Relaxed structures: CaMnC2O6

In CaMnC2O6, one Mn atom in 4 was replaced by Fe or Bi. All runs used one cell of 40 atoms, in which the atoms and the lattice relaxed.

Fe substituting for Mn in CaMnC2O6 (R-3), 1 in 4, spin-polarized, relaxed in r2SCAN (VASP):
{"group": "R-3", "cell": {"a": 9.768, "c": 16.185}, "sites": [["C", "6c", 0, 0, 0.2456], ["C", "18f", 0.0022, 0.5011, 0.2444], ["Ca", "3a", 0, 0, 0], ["Ca", "9e", 0, 0.5, 0], ["Fe", "3b", 0, 0, 0.5], ["Mn", "9d", 0, 0.5, 0.5], ["O", "18f", 0.0097, 0.3732, 0.7547], ["O", "18f", 0.0121, 0.8743, 0.7537], ["O", "18f", 0.0301, 0.8207, 0.087], ["O", "18f", 0.0392, 0.1936, 0.5774]]}

Fe substituting for Mn in CaMnC2O6 (R-3), 1 in 4, spin-polarized, relaxed in PBEsol (VASP):
{"group": "R-3", "cell": {"a": 9.734, "c": 16.065}, "sites": [["C", "6c", 0, 0, 0.2546], ["C", "18f", 0.0023, 0.5011, 0.7442], ["Ca", "3b", 0, 0, 0.5], ["Ca", "9d", 0, 0.5, 0.5], ["Fe", "3a", 0, 0, 0], ["Mn", "9e", 0, 0.5, 0], ["O", "18f", 0.0097, 0.3723, 0.2549], ["O", "18f", 0.0122, 0.8735, 0.2538], ["O", "18f", 0.0293, 0.8206, 0.587], ["O", "18f", 0.0382, 0.1927, 0.0772]]}

Bi substituting for Mn in CaMnC2O6 (R-3), 1 in 4, spin-polarized, relaxed in r2SCAN (VASP):
{"group": "R-3", "cell": {"a": 9.809, "c": 16.992}, "sites": [["Bi", "3b", 0, 0, 0.5], ["C", "6c", 0, 0, 0.2384], ["C", "18f", 0.0075, 0.4986, 0.7468], ["Ca", "3a", 0, 0, 0], ["Ca", "9e", 0, 0.5, 0], ["Mn", "9d", 0, 0.5, 0.5], ["O", "18f", 0.0009, 0.8684, 0.7612], ["O", "18f", 0.0167, 0.3725, 0.7549], ["O", "18f", 0.0297, 0.8258, 0.085], ["O", "18f", 0.0545, 0.2038, 0.6009]]}

Bi substituting for Mn in CaMnC2O6 (R-3), 1 in 4, spin-polarized, relaxed in PBEsol (VASP):
{"group": "R-3", "cell": {"a": 9.803, "c": 16.745}, "sites": [["Bi", "3a", 0, 0, 0], ["C", "6c", 0, 0, 0.2601], ["C", "18f", 0.0086, 0.5006, 0.248], ["Ca", "3b", 0, 0, 0.5], ["Ca", "9d", 0, 0.5, 0.5], ["Mn", "9e", 0, 0.5, 0], ["O", "18f", 0.0034, 0.8693, 0.2595], ["O", "18f", 0.0161, 0.3728, 0.2548], ["O", "18f", 0.028, 0.8267, 0.5861], ["O", "18f", 0.0508, 0.2045, 0.0972]]}
